Relaxed structures: Ti3Cu

In Ti3Cu, one Ti atom in 24 was replaced by V, Ta or W. All runs used one cell of 32 atoms, in which the atoms and the lattice relaxed.

V substituting for Ti in Ti3Cu (Pm-3m), 1 in 24, relaxed in r2SCAN (VASP):
{"group": "P4/mmm", "cell": {"a": 7.923, "c": 7.87}, "sites": [["Cu", "4j", 0.2536, 0.2536, 0], ["Cu", "4k", 0.2478, 0.2478, 0.5], ["Ti", "1b", 0, 0, 0.5], ["Ti", "1c", 0.5, 0.5, 0], ["Ti", "1d", 0.5, 0.5, 0.5], ["Ti", "2e", 0, 0.5, 0.5], ["Ti", "2f", 0, 0.5, 0], ["Ti", "8s", 0, 0.2452, 0.24], ["Ti", "8t", 0.2485, 0.5, 0.2543], ["V", "1a", 0, 0, 0]]}

V substituting for Ti in Ti3Cu (Pm-3m), 1 in 24, relaxed in PBEsol (VASP):
{"group": "P4/mmm", "cell": {"a": 7.834, "c": 7.781}, "sites": [["Cu", "4j", 0.2533, 0.2533, 0], ["Cu", "4k", 0.2473, 0.2473, 0.5], ["Ti", "1b", 0, 0, 0.5], ["Ti", "1c", 0.5, 0.5, 0], ["Ti", "1d", 0.5, 0.5, 0.5], ["Ti", "2e", 0, 0.5, 0.5], ["Ti", "2f", 0, 0.5, 0], ["Ti", "8s", 0, 0.2456, 0.2404], ["Ti", "8t", 0.2487, 0.5, 0.254], ["V", "1a", 0, 0, 0]]}

Ta substituting for Ti in Ti3Cu (Pm-3m), 1 in 24, relaxed in r2SCAN (VASP):
{"group": "P4/mmm", "cell": {"a": 7.936, "c": 7.924}, "sites": [["Cu", "4j", 0.2528, 0.2528, 0], ["Cu", "4k", 0.2498, 0.2498, 0.5], ["Ta", "1a", 0, 0, 0], ["Ti", "1b", 0, 0, 0.5], ["Ti", "1c", 0.5, 0.5, 0], ["Ti", "1d", 0.5, 0.5, 0.5], ["Ti", "2e", 0, 0.5, 0.5], ["Ti", "2f", 0, 0.5, 0], ["Ti", "8s", 0, 0.2501, 0.2488], ["Ti", "8t", 0.2496, 0.5, 0.2509]]}

Ta substituting for Ti in Ti3Cu (Pm-3m), 1 in 24, relaxed in PBEsol (VASP):
{"group": "P4/mmm", "cell": {"a": 7.846, "c": 7.836}, "sites": [["Cu", "4j", 0.2526, 0.2526, 0], ["Cu", "4k", 0.2499, 0.2499, 0.5], ["Ta", "1a", 0, 0, 0], ["Ti", "1b", 0, 0, 0.5], ["Ti", "1c", 0.5, 0.5, 0], ["Ti", "1d", 0.5, 0.5, 0.5], ["Ti", "2e", 0, 0.5, 0.5], ["Ti", "2f", 0, 0.5, 0], ["Ti", "8s", 0, 0.2505, 0.2493], ["Ti", "8t", 0.2498, 0.5, 0.2507]]}

W substituting for Ti in Ti3Cu (Pm-3m), 1 in 24, relaxed in r2SCAN (VASP):
{"group": "P4/mmm", "cell": {"a": 7.941, "c": 7.864}, "sites": [["Cu", "4j", 0.255, 0.255, 0], ["Cu", "4k", 0.2483, 0.2483, 0.5], ["Ti", "1b", 0, 0, 0.5], ["Ti", "1c", 0.5, 0.5, 0], ["Ti", "1d", 0.5, 0.5, 0.5], ["Ti", "2e", 0, 0.5, 0.5], ["Ti", "2f", 0, 0.5, 0], ["Ti", "8s", 0, 0.2472, 0.2414], ["Ti", "8t", 0.2489, 0.5, 0.2533], ["W", "1a", 0, 0, 0]]}

W substituting for Ti in Ti3Cu (Pm-3m), 1 in 24, relaxed in PBEsol (VASP):
{"group": "P4/mmm", "cell": {"a": 7.853, "c": 7.777}, "sites": [["Cu", "4j", 0.2544, 0.2544, 0], ["Cu", "4k", 0.2481, 0.2481, 0.5], ["Ti", "1b", 0, 0, 0.5], ["Ti", "1c", 0.5, 0.5, 0], ["Ti", "1d", 0.5, 0.5, 0.5], ["Ti", "2e", 0, 0.5, 0.5], ["Ti", "2f", 0, 0.5, 0], ["Ti", "8s", 0, 0.2477, 0.2424], ["Ti", "8t", 0.2493, 0.5, 0.253], ["W", "1a", 0, 0, 0]]}
